Relaxed structures: C8H6O4S2W

Hydrostatic pressure was applied to C8H6O4S2W. The atoms and the lattice relaxed at each pressure.

C8H6O4S2W (P-1), relaxed in HSE06+D3 (VASP):
{"group": "P-1", "cell": {"a": 6.905, "b": 7.662, "c": 12.284, "alpha": 94.85, "beta": 97.46, "gamma": 115.56}, "sites": [["C", "2i", 0.0793, 0.7571, 0.9983], ["C", "2i", 0.1049, 0.1441, 0.3707], ["C", "2i", 0.1222, 0.5117, 0.6715], ["C", "2i", 0.1279, 0.2645, 0.0277], ["C", "2i", 0.2018, 0.7937, 0.1143], ["C", "2i", 0.2533, 0.5117, 0.3903], ["C", "2i", 0.2625, 0.2584, 0.9424], ["C", "2i", 0.2736, 0.8754, 0.6704], ["H", "2i", 0.1052, 0.803, 0.1759], ["H", "2i", 0.1713, 0.1298, 0.8783], ["H", "2i", 0.2478, 0.6766, 0.1286], ["H", "2i", 0.311, 0.3886, 0.9018], ["H", "2i", 0.3518, 0.931, 0.1283], ["H", "2i", 0.4102, 0.2519, 0.9803], ["O", "2i", 0.157, 0.0464, 0.4201], ["O", "2i", 0.186, 0.4022, 0.6443], ["O", "2i", 0.3945, 0.6336, 0.4532], ["O", "2i", 0.4296, 0.9839, 0.6445], ["S", "2i", 0.221, 0.746, 0.8953], ["S", "2i", 0.2501, 0.3029, 0.1646], ["W", "2i", 0.0002, 0.3049, 0.2787]]}

C8H6O4S2W (P-1), relaxed in rVV10 (our DFT code):
{"group": "P-1", "cell": {"a": 6.837, "b": 7.516, "c": 12.171, "alpha": 95.02, "beta": 97.68, "gamma": 115.41}, "sites": [["C", "2i", 0.0818, 0.7585, 0.0002], ["C", "2i", 0.1065, 0.1334, 0.3735], ["C", "2i", 0.1304, 0.2664, 0.0268], ["C", "2i", 0.1308, 0.5046, 0.6709], ["C", "2i", 0.2063, 0.7976, 0.1185], ["C", "2i", 0.2557, 0.5172, 0.4007], ["C", "2i", 0.2672, 0.2628, 0.9399], ["C", "2i", 0.2815, 0.8839, 0.6659], ["H", "2i", 0.1036, 0.7958, 0.1807], ["H", "2i", 0.1752, 0.1315, 0.8739], ["H", "2i", 0.2659, 0.6851, 0.1319], ["H", "2i", 0.3137, 0.397, 0.8994], ["H", "2i", 0.3513, 0.9443, 0.1351], ["H", "2i", 0.4189, 0.2578, 0.9779], ["O", "2i", 0.1582, 0.03, 0.4216], ["O", "2i", 0.1994, 0.393, 0.6468], ["O", "2i", 0.3993, 0.6418, 0.4656], ["O", "2i", 0.4411, 0.9992, 0.6426], ["S", "2i", 0.2298, 0.7509, 0.8956], ["S", "2i", 0.2581, 0.3084, 0.1674], ["W", "2i", 0.0013, 0.695, 0.7157]]}

C8H6O4S2W (P-1), relaxed in r2SCAN+D3(BJ) (our DFT code):
{"group": "P-1", "cell": {"a": 6.851, "b": 7.542, "c": 12.162, "alpha": 95.08, "beta": 97.54, "gamma": 115.79}, "sites": [["C", "2i", 0.0778, 0.7557, 0.9983], ["C", "2i", 0.1051, 0.1386, 0.3735], ["C", "2i", 0.1235, 0.5073, 0.6691], ["C", "2i", 0.131, 0.2645, 0.0283], ["C", "2i", 0.2005, 0.7915, 0.1158], ["C", "2i", 0.2564, 0.5149, 0.3978], ["C", "2i", 0.2655, 0.2575, 0.9417], ["C", "2i", 0.2775, 0.8802, 0.6682], ["H", "2i", 0.1011, 0.7965, 0.1777], ["H", "2i", 0.1713, 0.1264, 0.8768], ["H", "2i", 0.2497, 0.6741, 0.1288], ["H", "2i", 0.3141, 0.3899, 0.901], ["H", "2i", 0.3506, 0.933, 0.1317], ["H", "2i", 0.4146, 0.2508, 0.9796], ["O", "2i", 0.1565, 0.0381, 0.4223], ["O", "2i", 0.1893, 0.3969, 0.6433], ["O", "2i", 0.3982, 0.6382, 0.4626], ["O", "2i", 0.4362, 0.9927, 0.6443], ["S", "2i", 0.2224, 0.7446, 0.8942], ["S", "2i", 0.2552, 0.3028, 0.1677], ["W", "2i", 0.0011, 0.3054, 0.2831]]}

C8H6O4S2W (P-1), at 1 GPa, relaxed in HSE06+D3 (VASP):
{"group": "P-1", "cell": {"a": 6.71, "b": 7.35, "c": 11.997, "alpha": 95.31, "beta": 97.46, "gamma": 114.67}, "sites": [["C", "2i", 0.08, 0.7572, 0.0022], ["C", "2i", 0.1091, 0.1367, 0.3726], ["C", "2i", 0.1327, 0.5041, 0.6713], ["C", "2i", 0.1331, 0.2667, 0.0245], ["C", "2i", 0.2057, 0.7976, 0.1209], ["C", "2i", 0.2539, 0.5186, 0.3973], ["C", "2i", 0.2709, 0.2621, 0.9368], ["C", "2i", 0.2783, 0.8831, 0.6693], ["H", "2i", 0.1027, 0.7975, 0.1838], ["H", "2i", 0.1793, 0.1295, 0.8706], ["H", "2i", 0.2667, 0.6835, 0.1343], ["H", "2i", 0.3171, 0.3975, 0.8963], ["H", "2i", 0.3502, 0.9451, 0.1366], ["H", "2i", 0.4234, 0.2557, 0.9749], ["O", "2i", 0.1616, 0.0321, 0.4212], ["O", "2i", 0.2032, 0.3914, 0.6464], ["O", "2i", 0.3956, 0.6434, 0.4634], ["O", "2i", 0.4369, 0.9994, 0.6454], ["S", "2i", 0.2263, 0.747, 0.8969], ["S", "2i", 0.2583, 0.3072, 0.1648], ["W", "2i", 0.0001, 0.3064, 0.2809]]}

C8H6O4S2W (P-1), at 1 GPa, relaxed in rVV10 (our DFT code):
{"group": "P-1", "cell": {"a": 6.674, "b": 7.277, "c": 11.923, "alpha": 95.5, "beta": 97.7, "gamma": 114.6}, "sites": [["C", "2i", 0.0817, 0.7587, 0.0037], ["C", "2i", 0.1106, 0.1275, 0.3751], ["C", "2i", 0.1357, 0.2685, 0.024], ["C", "2i", 0.1387, 0.4987, 0.6706], ["C", "2i", 0.2089, 0.8003, 0.1244], ["C", "2i", 0.2582, 0.5226, 0.4064], ["C", "2i", 0.2744, 0.2661, 0.9346], ["C", "2i", 0.2835, 0.8893, 0.6647], ["H", "2i", 0.1031, 0.796, 0.1878], ["H", "2i", 0.1837, 0.1296, 0.8678], ["H", "2i", 0.2757, 0.6877, 0.1379], ["H", "2i", 0.3145, 0.4019, 0.8926], ["H", "2i", 0.3521, 0.9526, 0.1418], ["H", "2i", 0.4323, 0.2652, 0.9728], ["O", "2i", 0.1615, 0.0181, 0.4227], ["O", "2i", 0.2136, 0.3851, 0.6485], ["O", "2i", 0.4035, 0.6491, 0.4737], ["O", "2i", 0.4449, 0.0109, 0.643], ["S", "2i", 0.2339, 0.753, 0.8973], ["S", "2i", 0.2658, 0.3121, 0.1674], ["W", "2i", 0.0003, 0.6936, 0.7138]]}

C8H6O4S2W (P-1), at 2 GPa, relaxed in HSE06+D3 (VASP):
{"group": "P-1", "cell": {"a": 6.585, "b": 7.16, "c": 11.824, "alpha": 95.61, "beta": 97.52, "gamma": 113.94}, "sites": [["C", "2i", 0.0799, 0.758, 0.004], ["C", "2i", 0.1129, 0.1324, 0.3746], ["C", "2i", 0.1372, 0.2674, 0.0232], ["C", "2i", 0.1389, 0.4996, 0.671], ["C", "2i", 0.2075, 0.7994, 0.1243], ["C", "2i", 0.2551, 0.5229, 0.4024], ["C", "2i", 0.2765, 0.2641, 0.9338], ["C", "2i", 0.2796, 0.8883, 0.669], ["H", "2i", 0.1034, 0.801, 0.1882], ["H", "2i", 0.1836, 0.131, 0.8651], ["H", "2i", 0.2703, 0.6825, 0.1383], ["H", "2i", 0.3231, 0.4043, 0.8947], ["H", "2i", 0.3532, 0.9494, 0.1399], ["H", "2i", 0.4309, 0.2547, 0.9715], ["O", "2i", 0.1653, 0.0233, 0.4229], ["O", "2i", 0.214, 0.3848, 0.6478], ["O", "2i", 0.3969, 0.6491, 0.4706], ["O", "2i", 0.4397, 0.0098, 0.6469], ["S", "2i", 0.2291, 0.749, 0.8974], ["S", "2i", 0.2644, 0.3087, 0.1656], ["W", "2i", 0.0015, 0.3075, 0.2828]]}

C8H6O4S2W (P-1), at 2 GPa, relaxed in rVV10 (our DFT code):
{"group": "P-1", "cell": {"a": 6.567, "b": 7.106, "c": 11.773, "alpha": 95.88, "beta": 97.7, "gamma": 113.96}, "sites": [["C", "2i", 0.0817, 0.7592, 0.0054], ["C", "2i", 0.1131, 0.1229, 0.3762], ["C", "2i", 0.1392, 0.2693, 0.0226], ["C", "2i", 0.1441, 0.4943, 0.6703], ["C", "2i", 0.2103, 0.8018, 0.1276], ["C", "2i", 0.2598, 0.5263, 0.4107], ["C", "2i", 0.2793, 0.2679, 0.9317], ["C", "2i", 0.285, 0.8943, 0.6648], ["H", "2i", 0.1038, 0.7988, 0.192], ["H", "2i", 0.1878, 0.1297, 0.8633], ["H", "2i", 0.2789, 0.6868, 0.1413], ["H", "2i", 0.3185, 0.4071, 0.8904], ["H", "2i", 0.3544, 0.9565, 0.1449], ["H", "2i", 0.4395, 0.2658, 0.9695], ["O", "2i", 0.1633, 0.0091, 0.4236], ["O", "2i", 0.2236, 0.3793, 0.6496], ["O", "2i", 0.4059, 0.6539, 0.4797], ["O", "2i", 0.4475, 0.0207, 0.6447], ["S", "2i", 0.2361, 0.7542, 0.8978], ["S", "2i", 0.2709, 0.3136, 0.1679], ["W", "2i", 0.0007, 0.3074, 0.2877]]}

C8H6O4S2W (P-1), at 3 GPa, relaxed in HSE06+D3 (VASP):
{"group": "P-1", "cell": {"a": 6.497, "b": 7.007, "c": 11.694, "alpha": 95.88, "beta": 97.49, "gamma": 113.13}, "sites": [["C", "2i", 0.0789, 0.7583, 0.0055], ["C", "2i", 0.1169, 0.1288, 0.3761], ["C", "2i", 0.1409, 0.2674, 0.0216], ["C", "2i", 0.1424, 0.4963, 0.6705], ["C", "2i", 0.2088, 0.8001, 0.1266], ["C", "2i", 0.256, 0.5254, 0.405], ["C", "2i", 0.2784, 0.8922, 0.6688], ["C", "2i", 0.2821, 0.2659, 0.931], ["H", "2i", 0.1069, 0.8081, 0.192], ["H", "2i", 0.185, 0.1406, 0.8571], ["H", "2i", 0.2684, 0.6779, 0.141], ["H", "2i", 0.3399, 0.4149, 0.8981], ["H", "2i", 0.3578, 0.9493, 0.1411], ["H", "2i", 0.4311, 0.2417, 0.9665], ["O", "2i", 0.1687, 0.0159, 0.4244], ["O", "2i", 0.2212, 0.3796, 0.6486], ["O", "2i", 0.3971, 0.6528, 0.4747], ["O", "2i", 0.4394, 0.0176, 0.6484], ["S", "2i", 0.2293, 0.7491, 0.8977], ["S", "2i", 0.2688, 0.3085, 0.1654], ["W", "2i", 0.0031, 0.3074, 0.2839]]}
